Relaxed structures: TiSiC2

In TiSiC2, every Ti atom was replaced by Zr, Hf or Ta. Each began in the structure of TiSiC2, and the atoms and the lattice relaxed within its symmetry.

TiSiC2 (P63mc), relaxed in LDA (Quantum ESPRESSO):
{"group": "P6_3mc", "cell": {"a": 3.201, "c": 10.179}, "sites": [["C", "2a", 0, 0, 0.4884], ["C", "2b", "1/3", "2/3", 0.2554], ["Si", "2b", "1/3", "2/3", 0.4385], ["Ti", "2a", 0, 0, 0.1937]]}

ZrSiC2 (P63mc), relaxed in LDA (Quantum ESPRESSO):
{"group": "P6_3mc", "cell": {"a": 3.331, "c": 10.752}, "sites": [["C", "2a", 0, 0, 0.4825], ["C", "2b", "1/3", "2/3", 0.265], ["Si", "2b", "1/3", "2/3", 0.4363], ["Zr", "2a", 0, 0, 0.1922]]}

HfSiC2 (P63mc), relaxed in LDA (Quantum ESPRESSO):
{"group": "P6_3mc", "cell": {"a": 3.321, "c": 10.647}, "sites": [["C", "2a", 0, 0, 0.4844], ["C", "2b", "1/3", "2/3", 0.2634], ["Hf", "2a", 0, 0, 0.1921], ["Si", "2b", "1/3", "2/3", 0.4361]]}

TaSiC2 (P63mc), relaxed in LDA (Quantum ESPRESSO):
{"group": "P6_3mc", "cell": {"a": 3.18, "c": 10.904}, "sites": [["C", "2a", 0, 0, 0.4868], ["C", "2b", "1/3", "2/3", 0.2634], ["Si", "2b", "1/3", "2/3", 0.4411], ["Ta", "2a", 0, 0, 0.1848]]}

ZrSiC2 (P63mc), held on the lattice of TiSiC2, relaxed in LDA (Quantum ESPRESSO):
{"group": "P6_3mc", "cell": {"a": 3.201, "c": 10.177}, "sites": [["C", "2a", 0, 0, 0.4795], ["C", "2b", "1/3", "2/3", 0.2655], ["Si", "2b", "1/3", "2/3", 0.4398], ["Zr", "2a", 0, 0, 0.1912]]}
